Relaxed structures: Y2In3GaN6

In Y2In3GaN6 at 4 GPa, every N atom was replaced by P or As. Each began in the structure of Y2In3GaN6, and the atoms and the lattice relaxed at 4 GPa within its symmetry.

Y2In3GaP6 (Pmm2), at 4 GPa, relaxed in PBEsol (VASP):
{"group": "Pmm2", "cell": {"a": 3.834, "b": 5.406, "c": 11.381}, "sites": [["Ga", "1d", 0.5, 0.5, 0.8491], ["In", "1a", 0, 0, 0.9826], ["In", "1d", 0.5, 0.5, 0.1764], ["In", "1d", 0.5, 0.5, 0.5242], ["P", "1b", 0, 0.5, 0.3469], ["P", "1b", 0, 0.5, 0.6975], ["P", "1b", 0, 0.5, 0.9967], ["P", "1c", 0.5, 0, 0.1432], ["P", "1c", 0.5, 0, 0.4862], ["P", "1c", 0.5, 0, 0.8274], ["Y", "1a", 0, 0, 0.3136], ["Y", "1a", 0, 0, 0.6561]]}

Y2In3GaAs6 (Pmm2), at 4 GPa, relaxed in PBEsol (VASP):
{"group": "Pmm2", "cell": {"a": 3.989, "b": 5.43, "c": 11.811}, "sites": [["As", "1b", 0, 0.5, 0.0078], ["As", "1b", 0, 0.5, 0.3589], ["As", "1b", 0, 0.5, 0.7059], ["As", "1c", 0.5, 0, 0.1327], ["As", "1c", 0.5, 0, 0.4727], ["As", "1c", 0.5, 0, 0.8138], ["Ga", "1d", 0.5, 0.5, 0.864], ["In", "1a", 0, 0, 0.97], ["In", "1d", 0.5, 0.5, 0.1928], ["In", "1d", 0.5, 0.5, 0.5416], ["Y", "1a", 0, 0, 0.3007], ["Y", "1a", 0, 0, 0.6391]]}
